Relaxed structures: BaGd2PdO5

In BaGd2PdO5, one Ba atom in 4 was replaced by K, Ca or Rb. All runs used one cell of 36 atoms, in which the atoms and the lattice relaxed.

K substituting for Ba in BaGd2PdO5 (P4/mbm), 1 in 4, spin-polarized, relaxed in PBEsol:
{"group": "I4/m", "cell": {"a": 9.278, "c": 11.63}, "sites": [["Ba", "2b", 0, 0, 0.5], ["Ba", "4c", 0, 0.5, 0], ["Gd", "16i", 0.076, 0.2491, 0.2476], ["K", "2a", 0, 0, 0], ["O", "4d", 0, 0.5, 0.25], ["O", "4e", 0, 0, 0.2537], ["O", "16i", 0.1076, 0.7478, 0.3731], ["O", "16i", 0.1121, 0.744, 0.1288], ["Pd", "8h", 0.2493, 0.2493, 0.5]]}

K substituting for Ba in BaGd2PdO5 (P4/mbm), 1 in 4, spin-polarized, relaxed in r2SCAN:
{"group": "I4/m", "cell": {"a": 9.352, "c": 11.726}, "sites": [["Ba", "2b", 0, 0, 0.5], ["Ba", "4c", 0, 0.5, 0], ["Gd", "16i", 0.0761, 0.249, 0.2475], ["K", "2a", 0, 0, 0], ["O", "4d", 0, 0.5, 0.25], ["O", "4e", 0, 0, 0.2537], ["O", "16i", 0.108, 0.7478, 0.373], ["O", "16i", 0.1123, 0.7444, 0.129], ["Pd", "8h", 0.2495, 0.7502, 0.5]]}

Ca substituting for Ba in BaGd2PdO5 (P4/mbm), 1 in 4, spin-polarized, relaxed in PBEsol:
{"group": "I4", "cell": {"a": 9.242, "c": 11.66}, "sites": [["Ba", "2a", 0, 0, 0.5022], ["Ba", "4b", 0, 0.5, 0.0009], ["Ca", "2a", 0, 0, 0.9527], ["Gd", "8c", 0.0761, 0.2465, 0.2509], ["Gd", "8c", 0.0769, 0.2523, 0.7507], ["O", "2a", 0, 0, 0.2591], ["O", "2a", 0, 0, 0.7513], ["O", "4b", 0, 0.5, 0.2577], ["O", "8c", 0.1016, 0.7659, 0.8791], ["O", "8c", 0.1073, 0.748, 0.1313], ["O", "8c", 0.1097, 0.749, 0.6299], ["O", "8c", 0.1112, 0.7494, 0.3751], ["Pd", "8c", 0.2457, 0.2468, 0.0034]]}

Ca substituting for Ba in BaGd2PdO5 (P4/mbm), 1 in 4, spin-polarized, relaxed in r2SCAN:
{"group": "I4", "cell": {"a": 9.317, "c": 11.756}, "sites": [["Ba", "2a", 0, 0, 0.5022], ["Ba", "4b", 0, 0.5, 0.0009], ["Ca", "2a", 0, 0, 0.9523], ["Gd", "8c", 0.0759, 0.2463, 0.2507], ["Gd", "8c", 0.077, 0.2521, 0.7508], ["O", "2a", 0, 0, 0.2593], ["O", "2a", 0, 0, 0.751], ["O", "4b", 0, 0.5, 0.2575], ["O", "8c", 0.1015, 0.7666, 0.8792], ["O", "8c", 0.1075, 0.7485, 0.1314], ["O", "8c", 0.1102, 0.7489, 0.6302], ["O", "8c", 0.1118, 0.7494, 0.3748], ["Pd", "8c", 0.2454, 0.2466, 0.0034]]}

Rb substituting for Ba in BaGd2PdO5 (P4/mbm), 1 in 4, spin-polarized, relaxed in PBEsol:
{"group": "I4/m", "cell": {"a": 9.29, "c": 11.647}, "sites": [["Ba", "2b", 0, 0, 0.5], ["Ba", "4c", 0, 0.5, 0], ["Gd", "16i", 0.0759, 0.2495, 0.248], ["O", "4d", 0, 0.5, 0.25], ["O", "4e", 0, 0, 0.2553], ["O", "16i", 0.1075, 0.7471, 0.3733], ["O", "16i", 0.1131, 0.7423, 0.1295], ["Pd", "8h", 0.2485, 0.249, 0.5], ["Rb", "2a", 0, 0, 0]]}

Rb substituting for Ba in BaGd2PdO5 (P4/mbm), 1 in 4, spin-polarized, relaxed in r2SCAN:
{"group": "I4/m", "cell": {"a": 9.366, "c": 11.743}, "sites": [["Ba", "2b", 0, 0, 0.5], ["Ba", "4c", 0, 0.5, 0], ["Gd", "16i", 0.076, 0.2495, 0.248], ["O", "4d", 0, 0.5, 0.25], ["O", "4e", 0, 0, 0.2553], ["O", "16i", 0.1078, 0.7472, 0.3732], ["O", "16i", 0.1134, 0.7426, 0.1297], ["Pd", "8h", 0.2488, 0.2491, 0.5], ["Rb", "2a", 0, 0, 0]]}
